Relaxed structures: In3Al3Se2Te4

Biaxial strain was applied to In3Al3Se2Te4 in the (001) plane. Positive strain is tensile. Indices refer to the conventional cell of the ordered crystal (Cm). The atoms and the rest of the lattice relaxed, so that the only stress is the imposed one.

In3Al3Se2Te4 (Cm), -1% biaxial strain in the (001) plane, relaxed in HSE06+D3 (VASP):
{"group": "Cm", "cell": {"a": 18.685, "b": 4.013, "c": 10.586, "beta": 105.74}, "sites": [["Al", "2a", 0.0637, 0.5, 0.0853], ["Al", "2a", 0.3677, 0.5, 0.5636], ["Al", "2a", 0.4392, 0, 0.91], ["In", "2a", 0.13, 0, 0.4397], ["In", "2a", 0.2364, 0, 0.3042], ["In", "2a", 0.2659, 0.5, 0.6962], ["Se", "2a", 0.1395, 0, 0.0656], ["Se", "2a", 0.3654, 0.5, 0.9348], ["Te", "2a", 0.0297, 0.5, 0.3181], ["Te", "2a", 0.1625, 0, 0.7133], ["Te", "2a", 0.3418, 0.5, 0.306], ["Te", "2a", 0.4581, 0, 0.6633]]}

In3Al3Se2Te4 (Cm), -1% biaxial strain in the (001) plane, relaxed in rev-vdW-DF2 (VASP):
{"group": "Cm", "cell": {"a": 18.269, "b": 4.043, "c": 10.513, "beta": 103.79}, "sites": [["Al", "2a", 0.0649, 0.5, 0.0829], ["Al", "2a", 0.3697, 0.5, 0.56], ["Al", "2a", 0.4386, 0, 0.9113], ["In", "2a", 0.1277, 0, 0.4441], ["In", "2a", 0.2382, 0, 0.3048], ["In", "2a", 0.2637, 0.5, 0.6961], ["Se", "2a", 0.144, 0, 0.0625], ["Se", "2a", 0.3618, 0.5, 0.9385], ["Te", "2a", 0.0266, 0.5, 0.3188], ["Te", "2a", 0.1568, 0, 0.72], ["Te", "2a", 0.3467, 0.5, 0.3003], ["Te", "2a", 0.4613, 0, 0.6608]]}

In3Al3Se2Te4 (Cm), -1% biaxial strain in the (001) plane, relaxed in r2SCAN+D3(BJ) (VASP):
{"group": "Cm", "cell": {"a": 18.502, "b": 4.016, "c": 10.552, "beta": 105.2}, "sites": [["Al", "2a", 0.0642, 0.5, 0.0843], ["Al", "2a", 0.3691, 0.5, 0.5624], ["Al", "2a", 0.439, 0, 0.9107], ["In", "2a", 0.1286, 0, 0.4412], ["In", "2a", 0.2365, 0, 0.3054], ["In", "2a", 0.2656, 0.5, 0.6949], ["Se", "2a", 0.1407, 0, 0.0654], ["Se", "2a", 0.3646, 0.5, 0.9356], ["Te", "2a", 0.0282, 0.5, 0.3174], ["Te", "2a", 0.1611, 0, 0.7156], ["Te", "2a", 0.3429, 0.5, 0.3042], ["Te", "2a", 0.4596, 0, 0.6631]]}

In3Al3Se2Te4 (Cm), -0.5% biaxial strain in the (001) plane, relaxed in HSE06+D3 (VASP):
{"group": "Cm", "cell": {"a": 18.781, "b": 4.033, "c": 10.588, "beta": 106.03}, "sites": [["Al", "2a", 0.0635, 0.5, 0.0855], ["Al", "2a", 0.3671, 0.5, 0.5635], ["Al", "2a", 0.4392, 0, 0.9097], ["In", "2a", 0.1306, 0, 0.4396], ["In", "2a", 0.2362, 0, 0.3038], ["In", "2a", 0.2662, 0.5, 0.6964], ["Se", "2a", 0.1384, 0, 0.0655], ["Se", "2a", 0.3664, 0.5, 0.9349], ["Te", "2a", 0.0306, 0.5, 0.3189], ["Te", "2a", 0.1638, 0, 0.7138], ["Te", "2a", 0.3408, 0.5, 0.3055], ["Te", "2a", 0.4572, 0, 0.6627]]}

In3Al3Se2Te4 (Cm), -0.5% biaxial strain in the (001) plane, relaxed in rev-vdW-DF2 (VASP):
{"group": "Cm", "cell": {"a": 18.361, "b": 4.064, "c": 10.515, "beta": 104.14}, "sites": [["Al", "2a", 0.0646, 0.5, 0.0834], ["Al", "2a", 0.3695, 0.5, 0.5603], ["Al", "2a", 0.4386, 0, 0.9112], ["In", "2a", 0.1282, 0, 0.4435], ["In", "2a", 0.238, 0, 0.3044], ["In", "2a", 0.264, 0.5, 0.6959], ["Se", "2a", 0.1427, 0, 0.0625], ["Se", "2a", 0.3627, 0.5, 0.9385], ["Te", "2a", 0.0272, 0.5, 0.3195], ["Te", "2a", 0.158, 0, 0.7198], ["Te", "2a", 0.3458, 0.5, 0.3002], ["Te", "2a", 0.4607, 0, 0.6607]]}

In3Al3Se2Te4 (Cm), -0.5% biaxial strain in the (001) plane, relaxed in r2SCAN+D3(BJ) (VASP):
{"group": "Cm", "cell": {"a": 18.596, "b": 4.036, "c": 10.552, "beta": 105.51}, "sites": [["Al", "2a", 0.064, 0.5, 0.0846], ["Al", "2a", 0.3687, 0.5, 0.5624], ["Al", "2a", 0.4391, 0, 0.9106], ["In", "2a", 0.1291, 0, 0.4409], ["In", "2a", 0.2363, 0, 0.3053], ["In", "2a", 0.2659, 0.5, 0.6949], ["Se", "2a", 0.1396, 0, 0.0653], ["Se", "2a", 0.3655, 0.5, 0.9357], ["Te", "2a", 0.0288, 0.5, 0.3181], ["Te", "2a", 0.1624, 0, 0.7158], ["Te", "2a", 0.3418, 0.5, 0.3037], ["Te", "2a", 0.4589, 0, 0.6627]]}

In3Al3Se2Te4 (Cm), +0.5% biaxial strain in the (001) plane, relaxed in HSE06+D3 (VASP):
{"group": "Cm", "cell": {"a": 18.971, "b": 4.074, "c": 10.586, "beta": 106.6}, "sites": [["Al", "2a", 0.0606, 0.5, 0.0906], ["Al", "2a", 0.134, 0, 0.4369], ["Al", "2a", 0.4369, 0, 0.9139], ["In", "2a", 0.233, 0, 0.303], ["In", "2a", 0.2645, 0.5, 0.697], ["In", "2a", 0.3682, 0.5, 0.5603], ["Se", "2a", 0.1317, 0, 0.0647], ["Se", "2a", 0.3637, 0.5, 0.9349], ["Te", "2a", 0.0448, 0.5, 0.3385], ["Te", "2a", 0.1616, 0, 0.6958], ["Te", "2a", 0.3335, 0.5, 0.2851], ["Te", "2a", 0.4675, 0, 0.6794]]}

In3Al3Se2Te4 (Cm), +0.5% biaxial strain in the (001) plane, relaxed in rev-vdW-DF2 (VASP):
{"group": "Cm", "cell": {"a": 18.545, "b": 4.105, "c": 10.515, "beta": 104.76}, "sites": [["Al", "2a", 0.064, 0.5, 0.0843], ["Al", "2a", 0.3688, 0.5, 0.5603], ["Al", "2a", 0.4388, 0, 0.9107], ["In", "2a", 0.129, 0, 0.443], ["In", "2a", 0.2376, 0, 0.3039], ["In", "2a", 0.2647, 0.5, 0.6959], ["Se", "2a", 0.1403, 0, 0.0624], ["Se", "2a", 0.3646, 0.5, 0.9384], ["Te", "2a", 0.0284, 0.5, 0.3211], ["Te", "2a", 0.1607, 0, 0.7204], ["Te", "2a", 0.3438, 0.5, 0.2994], ["Te", "2a", 0.4593, 0, 0.6599]]}

In3Al3Se2Te4 (Cm), +0.5% biaxial strain in the (001) plane, relaxed in r2SCAN+D3(BJ) (VASP):
{"group": "Cm", "cell": {"a": 18.784, "b": 4.077, "c": 10.55, "beta": 106.09}, "sites": [["Al", "2a", 0.0634, 0.5, 0.0854], ["Al", "2a", 0.3677, 0.5, 0.5622], ["Al", "2a", 0.4391, 0, 0.9102], ["In", "2a", 0.1303, 0, 0.4407], ["In", "2a", 0.2358, 0, 0.3044], ["In", "2a", 0.2666, 0.5, 0.6952], ["Se", "2a", 0.1373, 0, 0.065], ["Se", "2a", 0.3673, 0.5, 0.9358], ["Te", "2a", 0.0305, 0.5, 0.32], ["Te", "2a", 0.165, 0, 0.7167], ["Te", "2a", 0.3398, 0.5, 0.3027], ["Te", "2a", 0.4571, 0, 0.6617]]}

In3Al3Se2Te4 (Cm), +1% biaxial strain in the (001) plane, relaxed in HSE06+D3 (VASP):
{"group": "Cm", "cell": {"a": 19.066, "b": 4.094, "c": 10.579, "beta": 106.87}, "sites": [["Al", "2a", 0.0605, 0.5, 0.0908], ["Al", "2a", 0.1345, 0, 0.4372], ["Al", "2a", 0.4371, 0, 0.9137], ["In", "2a", 0.2326, 0, 0.3026], ["In", "2a", 0.2649, 0.5, 0.6974], ["In", "2a", 0.3677, 0.5, 0.5601], ["Se", "2a", 0.1307, 0, 0.0644], ["Se", "2a", 0.3648, 0.5, 0.9352], ["Te", "2a", 0.0457, 0.5, 0.3393], ["Te", "2a", 0.1629, 0, 0.6967], ["Te", "2a", 0.332, 0.5, 0.2842], ["Te", "2a", 0.4666, 0, 0.6784]]}

In3Al3Se2Te4 (Cm), +1% biaxial strain in the (001) plane, relaxed in rev-vdW-DF2 (VASP):
{"group": "Cm", "cell": {"a": 18.638, "b": 4.125, "c": 10.518, "beta": 105.1}, "sites": [["Al", "2a", 0.0638, 0.5, 0.0847], ["Al", "2a", 0.3683, 0.5, 0.5604], ["Al", "2a", 0.4388, 0, 0.9106], ["In", "2a", 0.1297, 0, 0.4427], ["In", "2a", 0.2374, 0, 0.3035], ["In", "2a", 0.265, 0.5, 0.696], ["Se", "2a", 0.1392, 0, 0.0622], ["Se", "2a", 0.3655, 0.5, 0.9385], ["Te", "2a", 0.0292, 0.5, 0.3219], ["Te", "2a", 0.1619, 0, 0.7206], ["Te", "2a", 0.3428, 0.5, 0.2992], ["Te", "2a", 0.4584, 0, 0.6597]]}

In3Al3Se2Te4 (Cm), +1% biaxial strain in the (001) plane, relaxed in r2SCAN+D3(BJ) (VASP):
{"group": "Cm", "cell": {"a": 18.878, "b": 4.097, "c": 10.546, "beta": 106.38}, "sites": [["Al", "2a", 0.0608, 0.5, 0.0899], ["Al", "2a", 0.1328, 0, 0.438], ["Al", "2a", 0.4368, 0, 0.9143], ["In", "2a", 0.233, 0, 0.3045], ["In", "2a", 0.2645, 0.5, 0.6961], ["In", "2a", 0.3691, 0.5, 0.5593], ["Se", "2a", 0.1317, 0, 0.0639], ["Se", "2a", 0.3638, 0.5, 0.9353], ["Te", "2a", 0.0438, 0.5, 0.3389], ["Te", "2a", 0.1613, 0, 0.6981], ["Te", "2a", 0.3336, 0.5, 0.2827], ["Te", "2a", 0.4686, 0, 0.679]]}

In3Al3Se2Te4 (Cm), +1% biaxial strain in the (001) plane, other dimensions held, relaxed in HSE06+D3 (VASP):
{"group": "Cm", "cell": {"a": 19.065, "b": 4.094, "c": 10.599, "beta": 106.47}, "sites": [["Al", "2a", 0.0604, 0.5, 0.0908], ["Al", "2a", 0.1342, 0, 0.437], ["Al", "2a", 0.4372, 0, 0.9136], ["In", "2a", 0.2325, 0, 0.3024], ["In", "2a", 0.265, 0.5, 0.6977], ["In", "2a", 0.368, 0.5, 0.5602], ["Se", "2a", 0.131, 0, 0.0652], ["Se", "2a", 0.3646, 0.5, 0.9345], ["Te", "2a", 0.0456, 0.5, 0.3396], ["Te", "2a", 0.1628, 0, 0.696], ["Te", "2a", 0.3322, 0.5, 0.2849], ["Te", "2a", 0.4666, 0, 0.6781]]}

In3Al3Se2Te4 (Cm), +1% biaxial strain in the (001) plane, other dimensions held, relaxed in rev-vdW-DF2 (VASP):
{"group": "Cm", "cell": {"a": 18.638, "b": 4.125, "c": 10.524, "beta": 104.6}, "sites": [["Al", "2a", 0.0636, 0.5, 0.0847], ["Al", "2a", 0.3685, 0.5, 0.5604], ["Al", "2a", 0.439, 0, 0.9106], ["In", "2a", 0.1294, 0, 0.4429], ["In", "2a", 0.2372, 0, 0.3028], ["In", "2a", 0.2651, 0.5, 0.6966], ["Se", "2a", 0.1394, 0, 0.0626], ["Se", "2a", 0.3653, 0.5, 0.938], ["Te", "2a", 0.0293, 0.5, 0.3226], ["Te", "2a", 0.1617, 0, 0.7203], ["Te", "2a", 0.343, 0.5, 0.2994], ["Te", "2a", 0.4584, 0, 0.659]]}

In3Al3Se2Te4 (Cm), +1% biaxial strain in the (001) plane, other dimensions held, relaxed in r2SCAN+D3(BJ) (VASP):
{"group": "Cm", "cell": {"a": 18.877, "b": 4.097, "c": 10.559, "beta": 105.94}, "sites": [["Al", "2a", 0.063, 0.5, 0.0858], ["Al", "2a", 0.3675, 0.5, 0.562], ["Al", "2a", 0.4394, 0, 0.91], ["In", "2a", 0.1306, 0, 0.4408], ["In", "2a", 0.2354, 0, 0.3036], ["In", "2a", 0.2671, 0.5, 0.6958], ["Se", "2a", 0.1364, 0, 0.0653], ["Se", "2a", 0.3681, 0.5, 0.9353], ["Te", "2a", 0.0314, 0.5, 0.3216], ["Te", "2a", 0.1662, 0, 0.7169], ["Te", "2a", 0.3388, 0.5, 0.3023], ["Te", "2a", 0.4563, 0, 0.6606]]}
